Relaxed structures: In3N2As

One point defect at a time was put into In3N2As: In vacancy (site 4 of 6); In vacancy (site 6 of 6). The perfect cell has 36 atoms. Its lattice was held, and the atoms relaxed.

In3N2As (Cm), relaxed in r2SCAN:
{"group": "Cm", "cell": {"a": 14.138, "b": 3.78, "c": 8.885, "beta": 105.07}, "sites": [["As", "2a", 0.3469, 0.5, 0.8272], ["As", "2a", 0.4044, 0.5, 0.4227], ["In", "2a", 0.0722, 0, 0.6345], ["In", "2a", 0.1076, 0, 0.2282], ["In", "2a", 0.2108, 0.5, 0.9747], ["In", "2a", 0.2524, 0.5, 0.5329], ["In", "2a", 0.3867, 0, 0.2233], ["In", "2a", 0.4713, 0, 0.8934], ["N", "2a", 0.0264, 0.5, 0.1475], ["N", "2a", 0.0852, 0.5, 0.7709], ["N", "2a", 0.1701, 0, 0.4808], ["N", "2a", 0.226, 0, 0.1039]]}

In3N2As (Cm), relaxed in PBEsol:
{"group": "Cm", "cell": {"a": 14.127, "b": 3.747, "c": 8.88, "beta": 104.97}, "sites": [["As", "2a", 0.3462, 0.5, 0.8254], ["As", "2a", 0.4051, 0.5, 0.4247], ["In", "2a", 0.0728, 0, 0.6355], ["In", "2a", 0.107, 0, 0.2281], ["In", "2a", 0.2114, 0.5, 0.9751], ["In", "2a", 0.252, 0.5, 0.5317], ["In", "2a", 0.3864, 0, 0.2222], ["In", "2a", 0.4719, 0, 0.8933], ["N", "2a", 0.0255, 0.5, 0.1468], ["N", "2a", 0.0861, 0.5, 0.7719], ["N", "2a", 0.1693, 0, 0.4799], ["N", "2a", 0.2262, 0, 0.1055]]}

A neutral In vacancy (site 4 of 6) in In3N2As (Cm), 36-atom cell, relaxed in r2SCAN:
35
Lattice="2.3204 0 -8.5762 -7.0689 5.6697 -0.008 7.0689 5.6697 0.008" pbc="T T T"
N 5.594 3.78 -7.765
N -1.761 5.676 -7.657
N 5.308 7.553 -7.649
N 2.173 1.573 -7.403
N 2.173 5.986 -7.403
N 2.427 9.449 -7.377
In 0.228 1.855 -6.668
In 0.228 5.705 -6.668
In 0.342 9.449 -6.716
In -3.747 5.65 -6.64
In 3.322 7.579 -6.632
As 0.018 3.78 -4.92
As 7.045 5.618 -4.875
As -0.024 7.611 -4.883
N -3.475 5.652 -4.466
N 3.594 7.577 -4.458
N 3.577 3.78 -4.211
In 4.557 5.622 -4.156
In -2.512 7.607 -4.164
In -2.414 3.78 -4.034
In -5.176 5.675 -3.092
In 1.893 7.554 -3.084
In 1.871 3.78 -3.014
N 1.733 1.869 -1.901
N 1.733 5.69 -1.901
N 1.739 9.449 -1.932
As 5.254 5.702 -1.606
As -1.815 7.527 -1.614
As -1.782 3.78 -1.488
In -0.191 9.449 -0.954
In -0.142 1.864 -0.882
In -0.142 5.696 -0.882
In -4.046 3.78 -0.177
In 3.051 5.64 -0.155
In -4.018 7.589 -0.163

A neutral In vacancy (site 4 of 6) in In3N2As (Cm), 36-atom cell, relaxed in PBEsol:
35
Lattice="2.3113 0 -8.5744 -7.0637 5.6208 -0.0141 7.0637 5.6208 0.0141" pbc="T T T"
N 5.558 3.747 -7.719
N -1.769 5.632 -7.643
N 5.294 7.483 -7.629
N 2.152 1.57 -7.397
N 2.152 5.924 -7.397
N 2.429 9.368 -7.396
In 0.351 9.368 -6.761
In 0.212 1.825 -6.66
In 0.212 5.669 -6.66
In -3.755 5.609 -6.645
In 3.308 7.507 -6.631
As 0.019 3.747 -4.903
As 7.042 5.53 -4.851
As -0.021 7.585 -4.865
N -3.482 5.606 -4.478
N 3.582 7.51 -4.464
N 3.544 3.747 -4.239
In 4.548 5.568 -4.17
In -2.516 7.548 -4.184
In -2.414 3.747 -4.047
In -5.164 5.628 -3.089
In 1.899 7.487 -3.075
In 1.872 3.747 -3.002
N 1.736 1.853 -1.887
N 1.736 5.641 -1.887
N 1.755 9.368 -1.922
As 5.242 5.659 -1.624
As -1.822 7.457 -1.638
As -1.792 3.747 -1.503
In -0.182 9.368 -0.972
In -0.137 1.847 -0.873
In -0.137 5.648 -0.873
In -4.037 3.747 -0.169
In 3.062 5.587 -0.151
In -4.002 7.528 -0.165

A neutral In vacancy (site 6 of 6) in In3N2As (Cm), 36-atom cell, relaxed in r2SCAN:
35
Lattice="2.3204 0 -8.5762 -7.0689 5.6697 -0.008 7.0689 5.6697 0.008" pbc="T T T"
N 5.343 3.802 -7.656
N -1.727 5.67 -7.677
N 5.343 7.537 -7.656
N 2.359 5.67 -7.321
N 2.382 1.859 -7.18
N 2.382 9.48 -7.18
In 3.338 3.809 -6.6
In 0.231 5.67 -6.62
In 3.338 7.53 -6.6
In 0.226 1.831 -6.541
In -3.651 5.67 -6.519
In 0.226 9.509 -6.541
As 0.015 3.781 -4.912
As 0.015 7.558 -4.912
As 6.833 5.67 -4.726
N 3.673 4.045 -4.402
N 3.673 7.295 -4.402
N -3.402 5.67 -4.345
In -2.385 3.707 -3.912
In -2.385 7.632 -3.912
As 4.53 5.67 -3.728
In 1.86 3.778 -3.053
In -5.19 5.67 -3.095
In 1.86 7.561 -3.053
N 1.74 1.883 -1.911
N 1.738 5.67 -1.898
N 1.74 9.456 -1.911
As -1.659 3.537 -1.398
As -1.659 7.802 -1.398
In -0.218 5.67 -0.912
In -0.171 1.447 -0.814
In -0.171 9.893 -0.814
In -3.987 3.769 -0.212
In 3.019 5.67 -0.172
In -3.987 7.57 -0.212

A neutral In vacancy (site 6 of 6) in In3N2As (Cm), 36-atom cell, relaxed in PBEsol:
35
Lattice="2.3113 0 -8.5744 -7.0637 5.6208 -0.0141 7.0637 5.6208 0.0141" pbc="T T T"
N -1.737 5.621 -7.668
N 5.333 3.769 -7.646
N 5.333 7.472 -7.646
N 2.344 5.621 -7.319
N 2.366 1.845 -7.185
N 2.366 9.397 -7.185
In 3.331 3.777 -6.597
In 0.223 5.621 -6.631
In 3.331 7.465 -6.597
In 0.216 1.812 -6.545
In -3.662 5.621 -6.524
In 0.216 9.43 -6.545
As 0.012 3.751 -4.906
As 0.012 7.491 -4.906
As 6.822 5.621 -4.701
N 3.663 3.999 -4.399
N -3.409 5.621 -4.354
N 3.663 7.242 -4.399
In -2.386 3.673 -3.916
In -2.386 7.569 -3.916
As 4.524 5.621 -3.706
In 1.855 3.742 -3.055
In -5.189 5.621 -3.101
In 1.855 7.5 -3.055
N 1.735 1.865 -1.905
N 1.752 5.621 -1.897
N 1.735 9.377 -1.905
As -1.664 3.513 -1.403
As -1.664 7.729 -1.403
In -0.198 5.621 -0.909
In -0.177 1.436 -0.815
In -0.177 9.806 -0.815
In -3.986 3.738 -0.216
In 3.059 5.621 -0.191
In -3.986 7.503 -0.216
